Relaxed structures: HfTaW2Si2

In HfTaW2Si2, every Hf atom was replaced by Ti, Zr or Nb. Each began in the structure of HfTaW2Si2, and the atoms and the lattice relaxed within its symmetry.

HfTaW2Si2 (Fmm2), relaxed in AM05 (VASP):
{"group": "Fmm2", "cell": {"a": 5.026, "b": 8.681, "c": 8.424}, "sites": [["Hf", "4a", 0, 0, 0.1587], ["Si", "8b", 0.25, 0.25, 0.2525], ["Ta", "4a", 0, 0, 0.8324], ["W", "8c", 0, 0.1598, 0.5019]]}

HfTaW2Si2 (Fmm2), relaxed in MS-B86bl (VASP):
{"group": "Fmm2", "cell": {"a": 5.06, "b": 8.72, "c": 8.465}, "sites": [["Hf", "4a", 0, 0, 0.1589], ["Si", "8b", 0.25, 0.25, 0.2527], ["Ta", "4a", 0, 0, 0.8316], ["W", "8c", 0, 0.1604, 0.5021]]}

HfTaW2Si2 (Fmm2), relaxed in r2SCAN+SOC (our DFT code):
{"group": "Fmm2", "cell": {"a": 5.05, "b": 8.726, "c": 8.499}, "sites": [["Hf", "4a", 0, 0, 0.1593], ["Si", "8b", 0.25, 0.25, 0.2525], ["Ta", "4a", 0, 0, 0.8319], ["W", "8c", 0, 0.1608, 0.5019]]}

TiTaW2Si2 (Fmm2), relaxed in PBEsol (our DFT code):
{"group": "Fmm2", "cell": {"a": 4.965, "b": 8.534, "c": 8.358}, "sites": [["Si", "8b", 0.25, 0.25, 0.2478], ["Ta", "4a", 0, 0, 0.8407], ["Ti", "4a", 0, 0, 0.166], ["W", "8c", 0, 0.1587, 0.4988]]}

TiTaW2Si2 (Fmm2), relaxed in r2SCAN+SOC (our DFT code):
{"group": "Fmm2", "cell": {"a": 4.973, "b": 8.568, "c": 8.401}, "sites": [["Si", "8b", 0.25, 0.25, 0.248], ["Ta", "4a", 0, 0, 0.8399], ["Ti", "4a", 0, 0, 0.1659], ["W", "8c", 0, 0.1592, 0.4991]]}

TiTaW2Si2 (Fmm2), relaxed in HSE06 (our DFT code):
{"group": "Fmm2", "cell": {"a": 4.976, "b": 8.531, "c": 8.393}, "sites": [["Si", "8b", 0.25, 0.25, 0.2479], ["Ta", "4a", 0, 0, 0.8391], ["Ti", "4a", 0, 0, 0.1669], ["W", "8c", 0, 0.1595, 0.4991]]}

ZrTaW2Si2 (Fmm2), relaxed in PBEsol (our DFT code):
{"group": "Fmm2", "cell": {"a": 5.065, "b": 8.732, "c": 8.449}, "sites": [["Si", "8b", 0.25, 0.25, 0.2526], ["Ta", "4a", 0, 0, 0.8322], ["W", "8c", 0, 0.1602, 0.5018], ["Zr", "4a", 0, 0, 0.1589]]}

ZrTaW2Si2 (Fmm2), relaxed in r2SCAN+SOC (our DFT code):
{"group": "Fmm2", "cell": {"a": 5.075, "b": 8.776, "c": 8.503}, "sites": [["Si", "8b", 0.25, 0.25, 0.2528], ["Ta", "4a", 0, 0, 0.8314], ["W", "8c", 0, 0.161, 0.502], ["Zr", "4a", 0, 0, 0.159]]}

ZrTaW2Si2 (Fmm2), relaxed in HSE06 (our DFT code):
{"group": "Fmm2", "cell": {"a": 5.082, "b": 8.734, "c": 8.489}, "sites": [["Si", "8b", 0.25, 0.25, 0.2527], ["Ta", "4a", 0, 0, 0.8306], ["W", "8c", 0, 0.1611, 0.502], ["Zr", "4a", 0, 0, 0.1599]]}

NbTaW2Si2 (Fmm2), relaxed in PBEsol (our DFT code):
{"group": "Fmm2", "cell": {"a": 4.992, "b": 8.57, "c": 8.438}, "sites": [["Nb", "4a", 0, 0, 0.1636], ["Si", "8b", 0.25, 0.25, 0.2492], ["Ta", "4a", 0, 0, 0.8396], ["W", "8c", 0, 0.1599, 0.4992]]}

NbTaW2Si2 (Fmm2), relaxed in AM05 (VASP):
{"group": "Fmm2", "cell": {"a": 4.98, "b": 8.557, "c": 8.423}, "sites": [["Nb", "4a", 0, 0, 0.1633], ["Si", "8b", 0.25, 0.25, 0.2493], ["Ta", "4a", 0, 0, 0.8396], ["W", "8c", 0, 0.1596, 0.4992]]}

NbTaW2Si2 (Fmm2), relaxed in MS-B86bl (VASP):
{"group": "Fmm2", "cell": {"a": 5.008, "b": 8.59, "c": 8.46}, "sites": [["Nb", "4a", 0, 0, 0.1638], ["Si", "8b", 0.25, 0.25, 0.2493], ["Ta", "4a", 0, 0, 0.8392], ["W", "8c", 0, 0.1603, 0.4992]]}

NbTaW2Si2 (Fmm2), relaxed in r2SCAN+SOC (our DFT code):
{"group": "Fmm2", "cell": {"a": 5.006, "b": 8.603, "c": 8.477}, "sites": [["Nb", "4a", 0, 0, 0.164], ["Si", "8b", 0.25, 0.25, 0.2493], ["Ta", "4a", 0, 0, 0.839], ["W", "8c", 0, 0.1605, 0.4992]]}

NbTaW2Si2 (Fmm2), relaxed in HSE06 (our DFT code):
{"group": "Fmm2", "cell": {"a": 5.008, "b": 8.57, "c": 8.461}, "sites": [["Nb", "4a", 0, 0, 0.1648], ["Si", "8b", 0.25, 0.25, 0.2491], ["Ta", "4a", 0, 0, 0.8389], ["W", "8c", 0, 0.1602, 0.4991]]}

NbTaW2Si2 (Fmm2), held on the lattice of HfTaW2Si2, relaxed in r2SCAN (our DFT code):
{"group": "Fmm2", "cell": {"a": 5.057, "b": 8.725, "c": 8.493}, "sites": [["Nb", "4a", 0, 0, 0.1646], ["Si", "8b", 0.25, 0.25, 0.2494], ["Ta", "4a", 0, 0, 0.838], ["W", "8c", 0, 0.1599, 0.4993]]}

NbTaW2Si2 (Fmm2), held on the lattice of HfTaW2Si2, relaxed in PBEsol (our DFT code):
{"group": "Fmm2", "cell": {"a": 5.042, "b": 8.696, "c": 8.449}, "sites": [["Nb", "4a", 0, 0, 0.1646], ["Si", "8b", 0.25, 0.25, 0.2492], ["Ta", "4a", 0, 0, 0.8384], ["W", "8c", 0, 0.1592, 0.4993]]}

NbTaW2Si2 (Fmm2), held on the lattice of HfTaW2Si2, relaxed in r2SCAN+SOC (our DFT code):
{"group": "Fmm2", "cell": {"a": 5.05, "b": 8.726, "c": 8.499}, "sites": [["Nb", "4a", 0, 0, 0.1648], ["Si", "8b", 0.25, 0.25, 0.2493], ["Ta", "4a", 0, 0, 0.8381], ["W", "8c", 0, 0.16, 0.4993]]}

NbTaW2Si2 (Fmm2), held on the lattice of HfTaW2Si2, relaxed in HSE06 (our DFT code):
{"group": "Fmm2", "cell": {"a": 5.064, "b": 8.702, "c": 8.49}, "sites": [["Nb", "4a", 0, 0, 0.1656], ["Si", "8b", 0.25, 0.25, 0.2491], ["Ta", "4a", 0, 0, 0.8381], ["W", "8c", 0, 0.1597, 0.4991]]}
